Relaxed structures: GeSiCSn

Films of GeSiCSn with (010) faces were cut to different thicknesses. Each has the bulk's composition, and bare surfaces. Indices refer to the conventional cell of the ordered crystal (Pmm2). The in-plane lattice was held at the bulk's, and all atoms relaxed.

GeSiCSn (Pmm2), relaxed in r2SCAN+D3(BJ):
{"group": "Pmm2", "cell": {"a": 3.649, "b": 3.748, "c": 10.633}, "sites": [["C", "1a", 0, 0, 0.0233], ["C", "1d", 0.5, 0.5, 0.2544], ["Ge", "1a", 0, 0, 0.4755], ["Ge", "1d", 0.5, 0.5, 0.7419], ["Si", "1b", 0, 0.5, 0.3426], ["Si", "1c", 0.5, 0, 0.6122], ["Sn", "1b", 0, 0.5, 0.9103], ["Sn", "1c", 0.5, 0, 0.1398]]}

The (010) surface of GeSiCSn (Pmm2), 5.6 Å film, relaxed in r2SCAN:
12
Lattice="10.6734 0 0 0 3.6656 0 0 0 16.7586" pbc="T T F"
Ge 3.029 1.833 6.028
Sn 1.151 0 6.722
C 7.771 1.833 6.651
Si 7.127 0 6.751
Ge 5.305 0 8.379
C 10.421 0 8.379
Si 3.702 1.833 8.379
Sn 9.127 1.833 8.379
Sn 1.151 0 10.036
Si 7.127 0 10.007
C 7.771 1.833 10.107
Ge 3.029 1.833 10.731

The (010) surface of GeSiCSn (Pmm2), 5.6 Å film, relaxed in PBEsol:
12
Lattice="10.7016 0 0 0 3.628 0 0 0 16.7586" pbc="T T F"
Ge 3.059 1.814 6.015
Sn 1.181 0 6.746
C 7.784 1.814 6.668
Si 7.15 0 6.802
Ge 5.282 0 8.379
C 10.457 0 8.379
Si 3.642 1.814 8.379
Sn 9.158 1.814 8.379
Sn 1.181 0 10.012
Si 7.15 0 9.957
C 7.784 1.814 10.091
Ge 3.059 1.814 10.744

The (010) surface of GeSiCSn (Pmm2), 5.6 Å film, relaxed in r2SCAN+D3(BJ):
12
Lattice="10.6318 0 0 0 3.649 0 0 0 16.7586" pbc="T T F"
Ge 3.029 1.824 6.027
C 7.743 1.824 6.645
Sn 1.14 0 6.715
Si 7.09 0 6.735
Ge 5.287 0 8.379
C 10.382 0 8.379
Si 3.687 1.824 8.379
Sn 9.089 1.824 8.379
Sn 1.14 0 10.044
Si 7.09 0 10.024
C 7.743 1.824 10.114
Ge 3.029 1.824 10.731

The (010) surface of GeSiCSn (Pmm2), 9.4 Å film, relaxed in r2SCAN:
20
Lattice="10.6734 0 0 0 3.6656 0 0 0 20.5172" pbc="T T F"
Ge 2.949 1.833 5.951
Sn 1.017 0 6.684
Si 7.22 0 6.688
C 7.824 1.833 6.761
Si 3.959 1.833 8.18
Ge 5.453 0 8.262
Sn 9.189 1.833 8.448
C 10.44 0 8.472
Sn 1.013 0 10.259
Si 6.911 0 10.259
Ge 2.84 1.833 10.259
C 7.876 1.833 10.259
C 10.44 0 12.045
Sn 9.189 1.833 12.069
Ge 5.453 0 12.255
Si 3.959 1.833 12.337
Sn 1.017 0 13.833
Si 7.22 0 13.83
C 7.824 1.833 13.756
Ge 2.949 1.833 14.566

The (010) surface of GeSiCSn (Pmm2), 9.4 Å film, relaxed in PBEsol:
20
Lattice="10.7016 0 0 0 3.628 0 0 0 20.5172" pbc="T T F"
Ge 2.959 1.814 5.934
Sn 1.005 0 6.688
Si 7.248 0 6.713
C 7.859 1.814 6.764
Si 3.951 1.814 8.164
Ge 5.466 0 8.275
C 10.468 0 8.48
Sn 9.21 1.814 8.458
Sn 1.006 0 10.259
Si 6.943 0 10.259
Ge 2.869 1.814 10.259
C 7.892 1.814 10.259
C 10.468 0 12.037
Sn 9.21 1.814 12.059
Ge 5.466 0 12.243
Si 3.951 1.814 12.354
Sn 1.005 0 13.829
Si 7.248 0 13.804
C 7.859 1.814 13.754
Ge 2.959 1.814 14.583

The (010) surface of GeSiCSn (Pmm2), 9.4 Å film, relaxed in r2SCAN+D3(BJ):
20
Lattice="10.6318 0 0 0 3.649 0 0 0 20.5172" pbc="T T F"
Ge 2.944 1.824 5.954
Sn 0.994 0 6.672
Si 7.19 0 6.686
C 7.805 1.824 6.755
Si 3.942 1.824 8.182
Ge 5.432 0 8.268
C 10.401 0 8.478
Sn 9.154 1.824 8.455
Sn 1.011 0 10.259
Si 6.88 0 10.259
Ge 2.835 1.824 10.259
C 7.84 1.824 10.259
C 10.401 0 12.039
Sn 9.154 1.824 12.062
Ge 5.432 0 12.249
Si 3.942 1.824 12.335
Sn 0.994 0 13.845
Si 7.19 0 13.832
C 7.805 1.824 13.762
Ge 2.944 1.824 14.563

The (010) surface of GeSiCSn (Pmm2), 13.2 Å film, relaxed in r2SCAN:
28
Lattice="10.6734 0 0 0 3.6656 0 0 0 24.2759" pbc="T T F"
Ge 2.826 1.833 5.88
Si 7.215 0 6.723
C 7.816 1.833 6.838
Sn 1.355 0 7.004
Si 3.893 1.833 8.122
Ge 5.4 0 8.232
Sn 9.256 1.833 8.443
C 10.499 0 8.531
Si 6.932 0 10.156
Ge 2.78 1.833 10.229
C 7.895 1.833 10.229
Sn 0.961 0 10.402
Ge 5.604 0 12.138
C 10.304 0 12.138
Si 4.159 1.833 12.138
Sn 9.046 1.833 12.138
Sn 0.961 0 13.873
Ge 2.78 1.833 14.047
C 7.895 1.833 14.047
Si 6.932 0 14.12
C 10.499 0 15.744
Sn 9.256 1.833 15.833
Ge 5.4 0 16.044
Si 3.893 1.833 16.153
Sn 1.355 0 17.272
C 7.816 1.833 17.438
Si 7.215 0 17.552
Ge 2.826 1.833 18.396

The (010) surface of GeSiCSn (Pmm2), 13.2 Å film, relaxed in PBEsol:
28
Lattice="10.7016 0 0 0 3.628 0 0 0 24.2759" pbc="T T F"
Ge 2.829 1.814 5.835
Si 7.233 0 6.816
C 7.846 1.814 6.87
Sn 1.432 0 7.086
Si 3.837 1.814 8.103
Ge 5.375 0 8.264
C 10.546 0 8.547
Sn 9.298 1.814 8.459
Si 6.973 0 10.138
Ge 2.785 1.814 10.239
C 7.917 1.814 10.222
Sn 0.941 0 10.432
Ge 5.655 0 12.138
C 10.293 0 12.138
Si 4.187 1.814 12.138
Sn 9.039 1.814 12.138
Sn 0.941 0 13.843
Ge 2.785 1.814 14.037
Si 6.973 0 14.138
C 7.917 1.814 14.054
C 10.546 0 15.729
Sn 9.298 1.814 15.817
Ge 5.375 0 16.012
Si 3.837 1.814 16.173
Sn 1.432 0 17.19
C 7.846 1.814 17.406
Si 7.233 0 17.459
Ge 2.829 1.814 18.441

The (010) surface of GeSiCSn (Pmm2), 13.2 Å film, relaxed in r2SCAN+D3(BJ):
28
Lattice="10.6318 0 0 0 3.649 0 0 0 24.2759" pbc="T T F"
Ge 2.828 1.824 5.888
Si 7.173 0 6.714
C 7.785 1.824 6.84
Sn 1.361 0 7.018
Si 3.876 1.824 8.134
Ge 5.379 0 8.246
Sn 9.221 1.824 8.447
C 10.461 0 8.539
Si 6.901 0 10.161
Ge 2.771 1.824 10.235
C 7.862 1.824 10.231
Sn 0.956 0 10.409
Ge 5.585 0 12.138
C 10.258 0 12.138
Si 4.142 1.824 12.138
Sn 9.005 1.824 12.138
Sn 0.956 0 13.867
Ge 2.771 1.824 14.04
C 7.862 1.824 14.045
Si 6.901 0 14.115
C 10.461 0 15.737
Sn 9.221 1.824 15.829
Ge 5.379 0 16.03
Si 3.876 1.824 16.142
Sn 1.361 0 17.258
C 7.785 1.824 17.436
Si 7.173 0 17.562
Ge 2.828 1.824 18.388

The (010) surface of GeSiCSn (Pmm2), 16.9 Å film, relaxed in r2SCAN:
36
Lattice="10.6734 0 0 0 3.6656 0 0 0 28.0345" pbc="T T F"
Ge 2.918 1.833 5.893
Sn 0.974 0 6.657
Si 7.279 0 6.734
C 7.884 1.833 6.835
Si 3.931 1.833 8.105
Ge 5.441 0 8.218
Sn 9.279 1.833 8.493
C 10.507 0 8.556
Si 6.96 0 10.166
Ge 2.804 1.833 10.183
C 7.913 1.833 10.271
Sn 1 0 10.382
Ge 5.583 0 12.104
Si 4.135 1.833 12.106
Sn 9.129 1.833 12.142
C 10.384 0 12.178
Sn 0.918 0 14.017
Si 6.976 0 14.017
Ge 2.751 1.833 14.017
C 7.917 1.833 14.017
Ge 5.583 0 15.931
C 10.384 0 15.857
Si 4.135 1.833 15.928
Sn 9.129 1.833 15.892
Sn 1 0 17.653
C 7.913 1.833 17.764
Si 6.96 0 17.868
Ge 2.804 1.833 17.851
C 10.507 0 19.478
Sn 9.279 1.833 19.542
Ge 5.441 0 19.816
Si 3.931 1.833 19.93
C 7.884 1.833 21.2
Si 7.279 0 21.301
Sn 0.974 0 21.378
Ge 2.918 1.833 22.142

The (010) surface of GeSiCSn (Pmm2), 16.9 Å film, relaxed in PBEsol:
36
Lattice="10.7016 0 0 0 3.628 0 0 0 28.0345" pbc="T T F"
Ge 2.922 1.814 5.868
Sn 1.047 0 6.751
Si 7.301 0 6.796
C 7.918 1.814 6.864
Si 3.89 1.814 8.096
Ge 5.428 0 8.231
Sn 9.311 1.814 8.511
C 10.55 0 8.586
Si 6.997 0 10.151
Ge 2.808 1.814 10.195
C 7.933 1.814 10.271
Sn 0.991 0 10.423
Ge 5.616 0 12.096
Si 4.15 1.814 12.109
Sn 9.132 1.814 12.149
C 10.393 0 12.191
Sn 0.902 0 14.017
Si 6.998 0 14.017
Ge 2.759 1.814 14.017
C 7.923 1.814 14.017
C 10.393 0 15.843
Ge 5.616 0 15.939
Si 4.15 1.814 15.925
Sn 9.132 1.814 15.885
Sn 0.991 0 17.611
Ge 2.808 1.814 17.84
C 7.933 1.814 17.764
Si 6.997 0 17.883
C 10.55 0 19.449
Sn 9.311 1.814 19.524
Ge 5.428 0 19.803
Si 3.89 1.814 19.938
Si 7.301 0 21.239
C 7.918 1.814 21.171
Sn 1.047 0 21.283
Ge 2.922 1.814 22.166

The (010) surface of GeSiCSn (Pmm2), 16.9 Å film, relaxed in r2SCAN+D3(BJ):
36
Lattice="10.6318 0 0 0 3.649 0 0 0 28.0345" pbc="T T F"
Ge 2.915 1.824 5.908
Sn 0.96 0 6.663
Si 7.244 0 6.74
C 7.86 1.824 6.843
Si 3.913 1.824 8.12
Ge 5.42 0 8.238
Sn 9.246 1.824 8.51
C 10.471 0 8.572
Si 6.93 0 10.178
Ge 2.797 1.824 10.195
C 7.879 1.824 10.28
Sn 0.998 0 10.395
Ge 5.562 0 12.112
Si 4.118 1.824 12.113
Sn 9.091 1.824 12.147
C 10.342 0 12.183
Sn 0.912 0 14.017
Si 6.951 0 14.017
Ge 2.74 1.824 14.017
C 7.885 1.824 14.017
Ge 5.562 0 15.923
C 10.342 0 15.851
Si 4.118 1.824 15.921
Sn 9.091 1.824 15.888
Sn 0.998 0 17.64
Ge 2.797 1.824 17.84
C 7.879 1.824 17.754
Si 6.93 0 17.856
C 10.471 0 19.462
Sn 9.246 1.824 19.525
Ge 5.42 0 19.797
Si 3.913 1.824 19.915
C 7.86 1.824 21.192
Si 7.244 0 21.295
Sn 0.96 0 21.371
Ge 2.915 1.824 22.127
